Relaxed structures: NbSe2

In NbSe2, one Nb atom in 12 (site 2 of 2) was replaced by Sc, In or Bi. All runs used one cell of 36 atoms, in which the atoms and the lattice relaxed.

NbSe2 (P63/mmc), relaxed in vdW-DF3-opt2 (Quantum ESPRESSO):
{"group": "P6_3/mmc", "cell": {"a": 3.449, "c": 24.895}, "sites": [["Nb", "2a", 0, 0, 0], ["Nb", "2b", 0, 0, 0.25], ["Se", "4f", "1/3", "2/3", 0.1826], ["Se", "4f", "1/3", "2/3", 0.5676]]}

Sc substituting for Nb (site 2 of 2) in NbSe2 (P63/mmc), 1 in 12, relaxed in r2SCAN+D3(BJ) (our DFT code):
{"group": "P-62m", "cell": {"a": 6.059, "c": 24.929}, "sites": [["Nb", "1b", 0, 0, 0.5], ["Nb", "2c", "1/3", "2/3", 0], ["Nb", "2d", "1/3", "2/3", 0.5], ["Nb", "2e", 0, 0, 0.2507], ["Nb", "4h", "1/3", "2/3", 0.2505], ["Sc", "1a", 0, 0, 0], ["Se", "6i", 0, 0.333, 0.1849], ["Se", "6i", 0, 0.3333, 0.434], ["Se", "6i", 0, 0.6529, 0.0667], ["Se", "6i", 0, 0.6665, 0.3163]]}

Sc substituting for Nb (site 2 of 2) in NbSe2 (P63/mmc), 1 in 12, relaxed in rVV10 (our DFT code):
{"group": "P-62m", "cell": {"a": 6.135, "c": 25.176}, "sites": [["Nb", "1b", 0, 0, 0.5], ["Nb", "2c", "1/3", "2/3", 0], ["Nb", "2d", "1/3", "2/3", 0.5], ["Nb", "2e", 0, 0, 0.2504], ["Nb", "4h", "1/3", "2/3", 0.2503], ["Sc", "1a", 0, 0, 0], ["Se", "6i", 0, 0.3332, 0.1838], ["Se", "6i", 0, 0.3333, 0.4334], ["Se", "6i", 0, 0.6541, 0.0673], ["Se", "6i", 0, 0.6666, 0.3169]]}

In substituting for Nb (site 2 of 2) in NbSe2 (P63/mmc), 1 in 12, relaxed in r2SCAN+D3(BJ) (our DFT code):
{"group": "P-62m", "cell": {"a": 6.067, "c": 25.079}, "sites": [["In", "1a", 0, 0, 0], ["Nb", "1b", 0, 0, 0.5], ["Nb", "2c", "1/3", "2/3", 0], ["Nb", "2d", "1/3", "2/3", 0.5], ["Nb", "2e", 0, 0, 0.2525], ["Nb", "4h", "1/3", "2/3", 0.2524], ["Se", "6i", 0, 0.3332, 0.1871], ["Se", "6i", 0, 0.3333, 0.4345], ["Se", "6i", 0, 0.6412, 0.068], ["Se", "6i", 0, 0.6667, 0.3176]]}

In substituting for Nb (site 2 of 2) in NbSe2 (P63/mmc), 1 in 12, relaxed in rVV10 (our DFT code):
{"group": "P-62m", "cell": {"a": 6.147, "c": 25.311}, "sites": [["In", "1a", 0, 0, 0], ["Nb", "1b", 0, 0, 0.5], ["Nb", "2c", "1/3", "2/3", 0], ["Nb", "2d", "1/3", "2/3", 0.5], ["Nb", "2e", 0, 0, 0.2522], ["Nb", "4h", "1/3", "2/3", 0.2521], ["Se", "6i", 0, 0.3333, 0.4338], ["Se", "6i", 0, 0.3333, 0.1861], ["Se", "6i", 0, 0.6388, 0.0689], ["Se", "6i", 0, 0.6667, 0.3182]]}

Bi substituting for Nb (site 2 of 2) in NbSe2 (P63/mmc), 1 in 12, relaxed in r2SCAN+D3(BJ) (our DFT code):
{"group": "P-62m", "cell": {"a": 6.11, "c": 25.046}, "sites": [["Bi", "1a", 0, 0, 0], ["Nb", "1b", 0, 0, 0.5], ["Nb", "2c", "1/3", "2/3", 0], ["Nb", "2d", "1/3", "2/3", 0.5], ["Nb", "2e", 0, 0, 0.2533], ["Nb", "4h", "1/3", "2/3", 0.2529], ["Se", "6i", 0, 0.3327, 0.1881], ["Se", "6i", 0, 0.3333, 0.4347], ["Se", "6i", 0, 0.6248, 0.0689], ["Se", "6i", 0, 0.6663, 0.3179]]}

Bi substituting for Nb (site 2 of 2) in NbSe2 (P63/mmc), 1 in 12, relaxed in rVV10 (our DFT code):
{"group": "P-62m", "cell": {"a": 6.197, "c": 25.248}, "sites": [["Bi", "1a", 0, 0, 0], ["Nb", "1b", 0, 0, 0.5], ["Nb", "2c", "1/3", "2/3", 0], ["Nb", "2d", "1/3", "2/3", 0.5], ["Nb", "2e", 0, 0, 0.2531], ["Nb", "4h", "1/3", "2/3", 0.2527], ["Se", "6i", 0, 0.3327, 0.1871], ["Se", "6i", 0, 0.3333, 0.434], ["Se", "6i", 0, 0.6235, 0.0698], ["Se", "6i", 0, 0.6663, 0.3185]]}

Bi substituting for Nb (site 2 of 2) in NbSe2 (P63/mmc), 1 in 12, relaxed in vdW-DF3-opt2 (Quantum ESPRESSO):
{"group": "P-62m", "cell": {"a": 6.074, "c": 24.952}, "sites": [["Bi", "1a", 0, 0, 0], ["Nb", "1b", 0, 0, 0.5], ["Nb", "2c", "1/3", "2/3", 0], ["Nb", "2d", "1/3", "2/3", 0.5], ["Nb", "2e", 0, 0, 0.2535], ["Nb", "4h", "1/3", "2/3", 0.2531], ["Se", "6i", 0, 0.3329, 0.1868], ["Se", "6i", 0, 0.3333, 0.4336], ["Se", "6i", 0, 0.6241, 0.0703], ["Se", "6i", 0, 0.6664, 0.3195]]}
